Relaxed structures: PbCd2Te3

One point defect at a time was put into PbCd2Te3: Te vacancy (site 2 of 6); O interstitial. The perfect cell has 36 atoms. Its lattice was held, and the atoms relaxed.

PbCd2Te3 (Cm), relaxed in HSE06:
{"group": "Cm", "cell": {"a": 7.952, "b": 4.591, "c": 23.898, "beta": 96.37}, "sites": [["Cd", "2a", 0.2495, 0, 0.3327], ["Cd", "2a", 0.3625, 0.5, 0.1722], ["Cd", "2a", 0.4171, 0, 0.833], ["Cd", "2a", 0.47, 0.5, 0.4935], ["Pb", "2a", 0.3117, 0.5, 0.0184], ["Pb", "2a", 0.3656, 0, 0.6794], ["Te", "2a", 0.0103, 0, 0.6134], ["Te", "2a", 0.18, 0, 0.1248], ["Te", "2a", 0.2347, 0.5, 0.7859], ["Te", "2a", 0.2897, 0, 0.4527], ["Te", "2a", 0.4025, 0.5, 0.2916], ["Te", "2a", 0.4563, 0, 0.9523]]}

PbCd2Te3 (Cm), relaxed in PBEsol:
{"group": "Cm", "cell": {"a": 7.855, "b": 4.535, "c": 23.585, "beta": 96.37}, "sites": [["Cd", "2a", 0.2498, 0, 0.3328], ["Cd", "2a", 0.3623, 0.5, 0.1717], ["Cd", "2a", 0.4171, 0, 0.833], ["Cd", "2a", 0.4703, 0.5, 0.4941], ["Pb", "2a", 0.3123, 0.5, 0.0197], ["Pb", "2a", 0.3659, 0, 0.6812], ["Te", "2a", 0.0102, 0, 0.6137], ["Te", "2a", 0.1794, 0, 0.1231], ["Te", "2a", 0.2343, 0.5, 0.7846], ["Te", "2a", 0.2898, 0, 0.4527], ["Te", "2a", 0.4025, 0.5, 0.2911], ["Te", "2a", 0.4562, 0, 0.9522]]}

PbCd2Te3 (Cm), relaxed in r2SCAN:
{"group": "Cm", "cell": {"a": 7.949, "b": 4.59, "c": 23.912, "beta": 96.36}, "sites": [["Cd", "2a", 0.2496, 0, 0.3327], ["Cd", "2a", 0.3626, 0.5, 0.1724], ["Cd", "2a", 0.4171, 0, 0.833], ["Cd", "2a", 0.47, 0.5, 0.4934], ["Pb", "2a", 0.3118, 0.5, 0.0187], ["Pb", "2a", 0.3655, 0, 0.6795], ["Te", "2a", 0.0101, 0, 0.613], ["Te", "2a", 0.1801, 0, 0.1251], ["Te", "2a", 0.2347, 0.5, 0.786], ["Te", "2a", 0.2897, 0, 0.4525], ["Te", "2a", 0.4025, 0.5, 0.2916], ["Te", "2a", 0.4562, 0, 0.9521]]}

A neutral Te vacancy (site 2 of 6) in PbCd2Te3 (Cm), 36-atom cell, relaxed in HSE06:
35
Lattice="3.9501 6.8868 -0.4543 3.9501 -6.8868 -0.4543 -1.3972 2.2956 -23.7465" pbc="T T T"
Te 4.775 2.299 -23.339
Te 0.812 0.011 -22.883
Te 0.819 4.546 -22.618
Cd 4.765 2.45 -20.539
Cd 1.423 -0.199 -20.155
Cd 0.038 2.704 -20.096
Te 3.996 0.161 -19.12
Te 4.015 4.741 -19.122
Pb 5.45 2.444 -16.909
Pb 1.707 0.027 -16.479
Pb 1.652 4.775 -16.53
Te 3.159 -2.187 -15.052
Te 3.097 6.975 -15.079
Te 3.09 2.444 -15.044
Cd 3.419 -2.189 -12.205
Cd 3.448 2.386 -12.208
Cd 3.396 6.929 -12.248
Te 6.189 2.369 -11.559
Te 2.198 0.097 -11.1
Te 2.213 4.659 -11.069
Cd 6.483 2.354 -8.717
Cd 2.529 0.061 -8.263
Cd 2.531 4.645 -8.23
Te 3.951 -2.236 -7.417
Te 3.967 2.346 -7.419
Te 0.011 0.059 -6.969
Cd 4.277 -2.278 -4.589
Cd 4.256 2.326 -4.587
Cd 0.32 0.032 -4.146
Te 3.082 -4.566 -3.308
Te 3.08 0.026 -3.308
Te 3.079 4.618 -3.327
Pb 4.723 -2.431 -0.918
Pb 4.535 2.269 -0.896
Pb 0.795 0.133 -0.53

A neutral Te vacancy (site 2 of 6) in PbCd2Te3 (Cm), 36-atom cell, relaxed in PBEsol:
35
Lattice="3.9019 6.8028 -0.4488 3.9019 -6.8028 -0.4488 -1.3777 2.2676 -23.4357" pbc="T T T"
Te 4.742 2.267 -23.016
Te 0.793 0.026 -22.562
Te 0.824 4.498 -22.25
Cd 4.905 2.412 -20.212
Cd -0.05 2.57 -20.108
Cd 1.317 -0.038 -19.799
Te 3.959 0.129 -18.901
Te 3.933 4.68 -18.898
Pb 5.366 2.403 -16.729
Pb 1.627 4.72 -16.384
Pb 1.681 0.01 -16.305
Te 3.133 -2.183 -14.867
Te 3.027 2.414 -14.854
Te 3.061 6.894 -14.899
Cd 3.377 -2.155 -12.062
Cd 3.412 2.36 -12.066
Cd 3.35 6.838 -12.105
Te 6.122 2.34 -11.409
Te 2.169 0.101 -10.954
Te 2.186 4.6 -10.915
Cd 6.405 2.323 -8.604
Cd 2.497 0.059 -8.154
Cd 2.501 4.587 -8.115
Te 3.905 -2.21 -7.298
Te 3.922 2.315 -7.3
Te 0.014 0.058 -6.851
Cd 4.233 -2.256 -4.507
Cd 4.199 2.299 -4.504
Cd 0.322 0.035 -4.063
Te 3.039 -4.505 -3.211
Te 3.059 0.018 -3.213
Te 3.051 4.564 -3.22
Pb 4.661 -2.397 -0.905
Pb 4.486 2.24 -0.885
Pb 0.786 0.14 -0.553

A neutral Te vacancy (site 2 of 6) in PbCd2Te3 (Cm), 36-atom cell, relaxed in r2SCAN:
35
Lattice="3.9487 6.8844 -0.4542 3.9487 -6.8844 -0.4542 -1.3993 2.2948 -23.7607" pbc="T T T"
Te 4.777 2.287 -23.34
Te 0.799 0.009 -22.882
Te 0.815 4.532 -22.578
Cd 4.907 2.446 -20.522
Cd 0.005 2.673 -20.223
Cd 1.353 -0.078 -20.113
Te 3.988 0.159 -19.166
Te 4.007 4.737 -19.168
Pb 5.44 2.429 -16.927
Pb 1.642 4.765 -16.563
Pb 1.695 0.017 -16.496
Te 3.156 -2.194 -15.058
Te 3.089 6.962 -15.087
Te 3.081 2.439 -15.049
Cd 3.392 6.923 -12.257
Cd 3.417 -2.184 -12.215
Cd 3.449 2.388 -12.219
Te 6.189 2.369 -11.566
Te 2.196 0.1 -11.106
Te 2.211 4.656 -11.069
Cd 6.481 2.356 -8.725
Cd 2.528 0.064 -8.27
Cd 2.531 4.646 -8.231
Te 3.95 -2.233 -7.418
Te 3.967 2.347 -7.419
Te 0.013 0.063 -6.969
Cd 4.277 -2.277 -4.589
Cd 4.254 2.326 -4.587
Cd 0.321 0.034 -4.146
Te 3.077 -4.561 -3.309
Te 3.083 0.025 -3.31
Te 3.079 4.618 -3.326
Pb 4.717 -2.442 -0.896
Pb 4.53 2.257 -0.874
Pb 0.789 0.125 -0.535

A neutral O interstitial in PbCd2Te3 (Cm), 36-atom cell, relaxed in HSE06:
37
Lattice="3.9501 6.8868 -0.4543 3.9501 -6.8868 -0.4543 -1.3972 2.2956 -23.7465" pbc="T T T"
Te 4.74 2.25 -23.298
Te 0.794 -0.048 -22.844
Te 0.786 4.536 -22.849
Cd 5.032 2.185 -20.505
Cd 1.083 4.493 -20.057
Cd 1.073 -0.105 -20.049
Te 3.837 -0.111 -19.241
Te 3.837 4.48 -19.241
Te -0.105 2.201 -18.795
Pb 5.443 2.084 -16.956
Pb 1.393 -0.154 -16.49
Pb 1.489 4.48 -16.46
Te 2.978 2.119 -15.153
Te 2.915 -2.435 -15.146
Te 2.977 6.745 -14.962
Cd 3.46 2.183 -12.377
Cd 3.211 -2.263 -12.348
Cd 3.445 6.988 -12.12
Te 2.078 4.532 -11.596
Te 6.125 2.351 -11.485
Te 2.227 0.025 -11.037
O 1.968 3.984 -9.787
Cd 6.48 2.377 -8.638
Cd 2.564 0.062 -8.188
Cd 2.561 4.625 -7.867
Te 3.899 -2.242 -7.271
Te 4.012 2.284 -7.284
Te 0.028 0.083 -6.941
Cd 4.213 -2.317 -4.489
Cd 4.271 2.24 -4.495
Cd 0.298 -0.01 -4.124
Te 3.058 4.576 -3.3
Te 3.076 -4.638 -3.228
Te 3.035 -0.023 -3.223
Pb 4.647 -2.344 -0.941
Pb 4.643 2.25 -0.94
Pb 0.687 -0.055 -0.514

A neutral O interstitial in PbCd2Te3 (Cm), 36-atom cell, relaxed in PBEsol:
37
Lattice="3.9019 6.8028 -0.4488 3.9019 -6.8028 -0.4488 -1.3777 2.2676 -23.4357" pbc="T T T"
Te 4.69 2.228 -22.981
Te 0.79 -0.041 -22.533
Te 0.781 4.484 -22.548
Cd 4.944 2.091 -20.22
Cd 1.021 -0.164 -19.769
Cd 1.042 4.387 -19.79
Te 3.764 4.359 -18.95
Te 3.755 -0.171 -18.949
Te -0.125 2.127 -18.513
Pb 5.343 1.94 -16.742
Pb 1.292 -0.241 -16.276
Pb 1.431 4.36 -16.271
Te 2.835 -2.488 -14.957
Te 2.893 2.014 -14.964
Te 2.894 6.563 -14.683
Cd 3.511 2.276 -12.267
Cd 3.223 -2.091 -12.234
Cd 3.471 7.006 -11.905
Te 2.104 4.568 -11.471
Te 6.124 2.458 -11.34
Te 2.282 0.156 -10.898
O 1.899 3.864 -9.695
Cd 2.514 -4.411 -8.085
Cd 2.563 0.096 -8.091
Cd 2.536 4.589 -7.819
Te 3.879 -2.18 -7.168
Te 3.983 2.295 -7.18
Te 0.037 0.104 -6.888
Cd 4.166 -2.286 -4.415
Cd 4.222 2.217 -4.422
Cd 0.289 -0.014 -4.1
Te 3.05 -4.59 -3.165
Te 2.989 -0.019 -3.158
Te 3.03 4.529 -3.225
Pb 4.591 -2.306 -0.955
Pb 4.59 2.23 -0.955
Pb 0.675 -0.054 -0.54

A neutral O interstitial in PbCd2Te3 (Cm), 36-atom cell, relaxed in r2SCAN:
37
Lattice="3.9487 6.8844 -0.4542 3.9487 -6.8844 -0.4542 -1.3993 2.2948 -23.7607" pbc="T T T"
Te 4.738 2.249 -23.305
Te 0.791 -0.047 -22.851
Te 0.784 4.534 -22.859
Cd 5.021 2.165 -20.511
Cd 1.058 -0.122 -20.055
Cd 1.071 4.476 -20.066
Te 3.822 -0.129 -19.251
Te 3.824 4.459 -19.251
Te -0.115 2.186 -18.805
Pb 5.427 2.035 -16.953
Pb 1.358 -0.189 -16.484
Pb 1.475 4.457 -16.461
Te 2.958 2.088 -15.151
Te 2.896 -2.465 -15.144
Te 2.961 6.709 -14.919
Cd 3.232 -2.205 -12.361
Cd 3.495 2.232 -12.391
Cd 3.471 7.025 -12.081
Te 2.097 4.564 -11.594
Te 6.15 2.407 -11.486
Te 2.261 0.078 -11.039
O 1.931 3.924 -9.803
Cd 6.486 2.397 -8.645
Cd 2.574 0.081 -8.195
Cd 2.554 4.62 -7.901
Te 3.905 -2.225 -7.276
Te 4.02 2.298 -7.29
Te 0.023 0.083 -6.981
Cd 4.214 -2.315 -4.492
Cd 4.268 2.243 -4.498
Cd 0.292 -0.014 -4.16
Te 3.059 4.581 -3.315
Te 3.078 -4.642 -3.249
Te 3.023 -0.021 -3.243
Pb 4.644 -2.342 -0.945
Pb 4.642 2.249 -0.945
Pb 0.685 -0.055 -0.528
